Al3InGa4As8 (R3m)

Al3InGa4As8 was modelled from InGaP2 (R3m; itself made from InP by substitution) by replacing P by As, then replacing 75% of the In by Al in an ordered pattern.

How was it computed?
The geometry is from PBEsol (VASP, 450 eV cutoff) under symmetry constraints. Single-point runs followed with PBE (GPAW). Values from the machine-learned potential MACE-MPA-0 follow a separate relaxation.

Computing times, on virtual CPUs of a shared server
Method | k-points | One run
PBEsol (VASP) | 4×4×4 | not given
PBE (GPAW) | 4×4×4 | 3.2 min on 2 CPUs
MACE-MPA-0 | n/a | under 1 s on 1 CPU
One run is the wall time to compute the 16-atom cell from scratch, at fixed geometry with those k-points, plus any analysis of its bands, orbitals and charges, which differs between methods.

What does the calculation predict?
Property | PBEsol | MACE-MPA-0 | PBE
Band gap (eV) | 0.52 | n/a | 0.63
Formation energy (eV/atom) | −0.332 | −0.376 | n/a
Volume per atom (Å³) | 23.43 | 24.29 | n/a
Bulk modulus (GPa) | n/a | 67 | n/a
Harmonic-mean electron mass (m_e) | 0.045 | n/a | 0.052
Harmonic-mean hole mass (m_e) | 0.11 | n/a | 0.13

In PBEsol the gap is direct in this ordered cell; the valence edge is mainly As p; the conduction edge is mainly Ga s and As s.

What is known of its stability?
At 0 K, MACE-MPA-0 finds no imaginary vibration at the zone centre.

Where are the atoms?
The crystal is trigonal (R3m). Its primitive cell in POSCAR format:
Al3InGa4As8
1.0
0 -8.0907 0
0 -4.0454 -7.0068
6.6135 -4.0454 2.3356
As Ga Al In
8 4 3 1
Direct
0.2501 0.875 0.6249
0.2606 0.3697 0.63
0.7398 0.8905 0.63
0.7398 0.3697 0.63
0.7501 0.8749 0.1248
0.7501 0.375 0.1248
0.2502 0.8749 0.1248
0.2592 0.3704 0.1112
0 0.5 0.9997
0.0003 0.9998 0.9995
0.5003 0.5 0.9997
0.5003 0.9997 0.9997
0.4996 0.9997 0.5
0.4996 0.5007 0.5
0.0007 0.9997 0.5
0.9993 0.5004 0.5011